HoNi3Ga7 (R-3c)

The starting structure is that of DyAu3Al7 (R-3c), with Dy replaced by Ho, Au replaced by Ni, and Al replaced by Ga.

Method
VASP relaxed the atoms and the lattice in PBE, with PBE PAW potentials (Ni_pv, Ga_d, Ho_3), a 520 eV cutoff, Gaussian smearing of 0.1 eV and 4×4×4 k-points along the computed cell's own vectors. The spins are collinear and spin–orbit coupling is left out, so no moment has an orbital part. An atom's moment is the part within a sphere round it, so the atoms' moments needn't add up to the cell's.

Computing times, on virtual CPUs of a shared server
Method | k-points | Work | Runs | Total CPU time
PBE (VASP) | 4×4×4 | 1 cell of 22 atoms, relaxed | 4 | 5.5 h
A total includes any relaxation, mostly from another method's geometry, and further runs for band edges, spin states, other properties or references, whose cells and meshes can differ.

The 4f electrons of Ho are frozen in the core, as in Ho³⁺, so no computed moment includes theirs. By Hund's rules the free ion has 10 μB, from spin and orbit together, and a crystal's field can lower that. The PBE formation energy is against the pure elements, each relaxed by the same method, and has no fitted corrections. In a test on known compounds, such values lay typically 0.05 eV per atom from measured enthalpies, and over 0.18 in one case of ten. It doesn't show whether the crystal is stable against other compounds.

Results
Net spin moment of the 22-atom cell, without the 4f electrons of Ho: PBE gives 0.00 μB
Formation energy: PBE gives −0.414 eV/atom
Volume: PBE gives 15.77 Å³ per atom

In PBE the state given has no atom with a moment of 0.1 μB or more, and no gap or one of under 0.1 eV. Its spins started with sizes of 1.5 μB on Ni. The crystal was first relaxed from a start with parallel spins, and two other patterns of signs were then tried at that geometry. Both ended with much the same moments as the first. An order that wasn't tried may lie lower. The relaxation kept the symmetry of the atoms and their starting spins. Any distortions of under 0.02 Å were then averaged out.

Structure
The crystal is trigonal, R-3c (No. 167, hexagonal axes), with a = 7.677 Å, c = 20.391 Å. These and the sites are of the conventional cell, and the computed one has 22 atoms.

Element | Site | Position | Spin moment in PBE, without the 4f electrons of Ho (μB)
Ni | 18e | 0, 0.3282, 1/4 | 0.00
Ga | 36f | 0.0112, 0.2195, 0.1372 | 0.00
Ga | 6a | 0, 0, 1/4 | 0.00
Ho | 6b | 0, 0, 0 | 0.00